Relaxed structures: TaNiB2

The outermost plane of Ni on both faces of a (001) film of TaNiB2 was replaced by Fe, Pd or Pt. The film has 16 atoms in its cell. They relaxed, at the in-plane lattice that an earlier step gave it.

A (001) film of TaNiB2, about 8 Å thick, relaxed in PBEsol (VASP):
16
Lattice="5.9749 0 0 0 3.1012 0 0 0 19.8856" pbc="T T F"
B 1.518 0.775 6.577
Ni 0.07 2.326 6.776
B 2.097 2.326 6.985
Ta 3.829 0.775 7.101
B 4.97 2.326 8.581
Ta 0.79 0.775 8.851
Ni 2.975 2.326 9.018
B 4.441 0.775 9.344
B 1.534 2.326 10.541
Ni 3 0.775 10.868
Ta 5.185 2.326 11.035
B 1.005 0.775 11.305
Ta 2.146 2.326 12.785
B 3.878 0.775 12.9
Ni 5.905 0.775 13.109
B 4.457 2.326 13.309

A (001) film of TaNiB2, about 8 Å thick, with Fe for the outermost Ni, spin-polarized, relaxed in PBEsol (VASP):
16
Lattice="5.9749 0 0 0 3.1012 0 0 0 19.7313" pbc="T T F"
B 1.534 0.775 6.485
Fe 0.111 2.326 6.67
B 2.167 2.326 6.871
Ta 3.921 0.775 7.012
B 4.986 2.326 8.493
Ta 0.777 0.775 8.774
Ni 2.985 2.326 8.934
B 4.434 0.775 9.28
B 1.541 2.326 10.451
Ni 2.99 0.775 10.798
Ta 5.198 2.326 10.957
B 0.989 0.775 11.239
Ta 2.054 2.326 12.719
B 3.808 0.775 12.86
Fe 5.864 0.775 13.062
B 4.441 2.326 13.246

A (001) film of TaNiB2, about 8 Å thick, with Pd for the outermost Ni, relaxed in PBEsol (VASP):
16
Lattice="5.9749 0 0 0 3.1012 0 0 0 19.7313" pbc="T T F"
B 1.623 0.775 6.422
Pd 0.017 2.326 6.496
B 2.156 2.326 6.854
Ta 3.807 0.775 7.037
B 4.966 2.326 8.559
Ta 0.794 0.775 8.737
Ni 2.972 2.326 8.945
B 4.45 0.775 9.29
B 1.525 2.326 10.442
Ni 3.003 0.775 10.786
Ta 5.181 2.326 10.994
B 1.009 0.775 11.172
Ta 2.168 2.326 12.695
B 3.819 0.775 12.877
Pd 5.958 0.775 13.236
B 4.352 2.326 13.309

A (001) film of TaNiB2, about 8 Å thick, with Pt for the outermost Ni, relaxed in PBEsol (VASP):
16
Lattice="5.9749 0 0 0 3.1012 0 0 0 19.7313" pbc="T T F"
B 1.597 0.775 6.378
Pt 0.015 2.326 6.528
B 2.159 2.326 6.821
Ta 3.791 0.775 7.017
B 4.955 2.326 8.545
Ta 0.801 0.775 8.76
Ni 2.967 2.326 8.94
B 4.441 0.775 9.277
B 1.534 2.326 10.455
Ni 3.008 0.775 10.791
Ta 5.174 2.326 10.971
B 1.02 0.775 11.186
Ta 2.184 2.326 12.714
B 3.816 0.775 12.911
Pt 5.96 0.775 13.203
B 4.378 2.326 13.354
